Relaxed structures: CdZnTe2

A uniaxial stress strained CdZnTe2 along [1-100]. Positive strain is tensile. The atoms and the rest of the lattice relaxed, so that the only stress is the imposed one.

CdZnTe2 (P3m1), -0.8% uniaxial strain along [1-100], relaxed in PBEsol (VASP):
{"group": "Cm", "cell": {"a": 7.598, "b": 4.437, "c": 7.335, "beta": 90.0}, "sites": [["Cd", "2a", 0.1671, 0.5, 0.5068], ["Te", "2a", 0.0022, 0, 0.3579], ["Te", "2a", 0.1648, 0.5, 0.8883], ["Zn", "2a", 0.4993, 0.5, 0.999]]}

CdZnTe2 (P3m1), +0.8% uniaxial strain along [1-100], relaxed in PBEsol (VASP):
{"group": "Cm", "cell": {"a": 7.72, "b": 4.407, "c": 7.313, "beta": 90.0}, "sites": [["Cd", "2a", 0.3337, 0, 0.5059], ["Te", "2a", 0.0021, 0, 0.3587], ["Te", "2a", 0.3316, 0, 0.8889], ["Zn", "2a", 0.4993, 0.5, 0.9985]]}

CdZnTe2 (P3m1), +1.6% uniaxial strain along [1-100], relaxed in PBEsol (VASP):
{"group": "Cm", "cell": {"a": 7.782, "b": 4.393, "c": 7.301, "beta": 90.02}, "sites": [["Cd", "2a", 0.3341, 0, 0.5054], ["Te", "2a", 0.004, 0, 0.3591], ["Te", "2a", 0.33, 0, 0.8892], ["Zn", "2a", 0.4986, 0.5, 0.9983]]}

CdZnTe2 (P3m1), +1.6% uniaxial strain along [1-100], other dimensions held, relaxed in PBEsol (VASP):
{"group": "Cm", "cell": {"a": 7.782, "b": 4.422, "c": 7.324, "beta": 90.0}, "sites": [["Cd", "2a", 0.3338, 0, 0.5051], ["Te", "2a", 0.0028, 0, 0.3593], ["Te", "2a", 0.3311, 0, 0.889], ["Zn", "2a", 0.499, 0.5, 0.9985]]}
